Relaxed structures: RbKSc2S4

In RbKSc2S4, one Sc atom in 8 was replaced by Ca or Lu. All runs used one cell of 32 atoms, in which the atoms and the lattice relaxed.

Ca substituting for Sc in RbKSc2S4 (P-6m2), 1 in 8, spin-polarized, relaxed in r2SCAN:
{"group": "P3m1", "cell": {"a": 7.714, "c": 14.937}, "sites": [["Ca", "1a", 0, 0, 0.2555], ["K", "1b", "1/3", "2/3", 0.5046], ["K", "3d", 0.3331, 0.1666, 0.4993], ["Rb", "1c", "2/3", "1/3", 0.9952], ["Rb", "3d", 0.1665, 0.333, 0.0008], ["S", "1b", "1/3", "2/3", 0.161], ["S", "1b", "1/3", "2/3", 0.8378], ["S", "1c", "2/3", "1/3", 0.3504], ["S", "1c", "2/3", "1/3", 0.6509], ["S", "3d", 0.1664, 0.3327, 0.6514], ["S", "3d", 0.1759, 0.3518, 0.3531], ["S", "3d", 0.3326, 0.1663, 0.8371], ["S", "3d", 0.3524, 0.1762, 0.1582], ["Sc", "1a", 0, 0, 0.7443], ["Sc", "3d", 0, 0.5, 0.7443], ["Sc", "3d", 0.0001, 0.5, 0.2557]]}

Ca substituting for Sc in RbKSc2S4 (P-6m2), 1 in 8, spin-polarized, relaxed in PBEsol:
{"group": "P3m1", "cell": {"a": 7.624, "c": 14.765}, "sites": [["Ca", "1a", 0, 0, 0.2552], ["K", "1b", "1/3", "2/3", 0.5043], ["K", "3d", 0.3331, 0.1666, 0.4988], ["Rb", "1c", "2/3", "1/3", 0.9954], ["Rb", "3d", 0.1665, 0.333, 0.0013], ["S", "1b", "1/3", "2/3", 0.1601], ["S", "1b", "1/3", "2/3", 0.8387], ["S", "1c", "2/3", "1/3", 0.3506], ["S", "1c", "2/3", "1/3", 0.6508], ["S", "3d", 0.1664, 0.3327, 0.6513], ["S", "3d", 0.176, 0.3521, 0.3533], ["S", "3d", 0.3326, 0.1663, 0.838], ["S", "3d", 0.3527, 0.1763, 0.1573], ["Sc", "1a", 0, 0, 0.7446], ["Sc", "3d", 0, 0.5, 0.7447], ["Sc", "3d", 0.0001, 0.5, 0.2554]]}

Lu substituting for Sc in RbKSc2S4 (P-6m2), 1 in 8, relaxed in r2SCAN:
{"group": "P3m1", "cell": {"a": 7.702, "c": 14.873}, "sites": [["K", "1b", "1/3", "2/3", 0.502], ["K", "3d", 0.3341, 0.167, 0.5004], ["Lu", "1a", 0, 0, 0.2557], ["Rb", "1c", "2/3", "1/3", 0.9979], ["Rb", "3d", 0.167, 0.334, 0.9996], ["S", "1b", "1/3", "2/3", 0.1618], ["S", "1b", "1/3", "2/3", 0.8379], ["S", "1c", "2/3", "1/3", 0.3496], ["S", "1c", "2/3", "1/3", 0.6507], ["S", "3d", 0.1666, 0.3331, 0.6507], ["S", "3d", 0.17, 0.34, 0.3514], ["S", "3d", 0.3331, 0.1665, 0.8378], ["S", "3d", 0.3401, 0.1701, 0.16], ["Sc", "1a", 0, 0, 0.7443], ["Sc", "3d", 0, 0.5, 0.2557], ["Sc", "3d", 0, 0.5, 0.7443]]}

Lu substituting for Sc in RbKSc2S4 (P-6m2), 1 in 8, relaxed in PBEsol:
{"group": "P3m1", "cell": {"a": 7.616, "c": 14.695}, "sites": [["K", "1b", "1/3", "2/3", 0.5022], ["K", "3d", 0.334, 0.167, 0.5004], ["Lu", "1a", 0, 0, 0.2554], ["Rb", "1c", "2/3", "1/3", 0.9977], ["Rb", "3d", 0.167, 0.334, 0.9996], ["S", "1b", "1/3", "2/3", 0.1609], ["S", "1b", "1/3", "2/3", 0.8389], ["S", "1c", "2/3", "1/3", 0.3498], ["S", "1c", "2/3", "1/3", 0.6505], ["S", "3d", 0.1665, 0.3331, 0.6506], ["S", "3d", 0.1702, 0.3404, 0.3517], ["S", "3d", 0.333, 0.1665, 0.8387], ["S", "3d", 0.3406, 0.1703, 0.159], ["Sc", "1a", 0, 0, 0.7446], ["Sc", "3d", 0, 0.5, 0.2554], ["Sc", "3d", 0, 0.5, 0.7447]]}
